GeSi3C3Sn (Amm2)

The starting structure is that of SiC (F-43m), with 1/4 of the C replaced by Ge and 1/4 of the Si replaced by Sn in one ordered arrangement.

How was it computed?
We optimised the atoms and lattice with plane-wave r2SCAN in our DFT code, keeping the symmetry. For comparison we relaxed it with PBEsol (our DFT code) and the machine-learned potential PET-OMat-S.

Computing times, on virtual CPUs of a shared AMD EPYC server
Method | k-points | One run
r2SCAN (our DFT code) | 10×6×6 | 61 s on 1 CPU
r2SCAN (VASP) | 10×6×6 | not given
PBEsol (our DFT code) | 10×6×6 | 36 s on 1 CPU
r2SCAN+SOC (our DFT code) | 10×6×6 | 64 s on 2 CPUs
HSE06 (our DFT code) | 10×6×6 | 1.9 min on 4 CPUs
HISS (our DFT code) | 10×6×6 | 90 s on 4 CPUs
PET-OMat-S | n/a | under 1 s on 1 CPU
One run is the wall time to compute the 8-atom cell from scratch, at fixed geometry with those k-points, plus any analysis of its bands, orbitals and charges, which differs between methods.

The formation energy's elemental references include diamond-cubic C. The hardness isn't simulated, but is estimated as 0.151 times the shear modulus, by Teter's empirical rule. In tests on known covalent crystals, that was typically within 20% of the measured hardness, and at times 50% off. It leaves out the hardening of real samples by alloying, dopants and other defects.

Where are the atoms?
data_GeSi3C3Sn
_symmetry_space_group_name_H-M 'Amm2'
_symmetry_Int_Tables_number 38
_cell_length_a 3.337
_cell_length_b 6.883
_cell_length_c 9.761
_cell_angle_alpha 90
_cell_angle_beta 90
_cell_angle_gamma 90
loop_
_atom_site_label
_atom_site_fract_x
_atom_site_fract_y
_atom_site_fract_z
C1 0.5 0.2711 0.2405
C2 0 0 0.521
Si1 0 0.2787 0.1357
Si2 0.5 0 0.8463
Ge1 0 0 0.0049
Sn1 0.5 0 0.3753

What does the calculation predict?
Method | Formation energy (eV/atom) | Volume per atom (Å³) | Bulk modulus (GPa) | Vickers hardness estimate (GPa)
r2SCAN | 0.215 | 14.01 | n/a | n/a
PBEsol | 0.246 | 13.91 | 142 | 12.6
PET-OMat-S | 0.247 | 14.28 | 131 | 13.3

It has no band gap in r2SCAN, and the states at the Fermi level are mainly Si p and Ge p. It has none in HSE06 or HISS either.

What is known of its stability?
At 0 K, PBEsol finds no imaginary vibration at the zone centre. In r2SCAN it is unstable against its elements.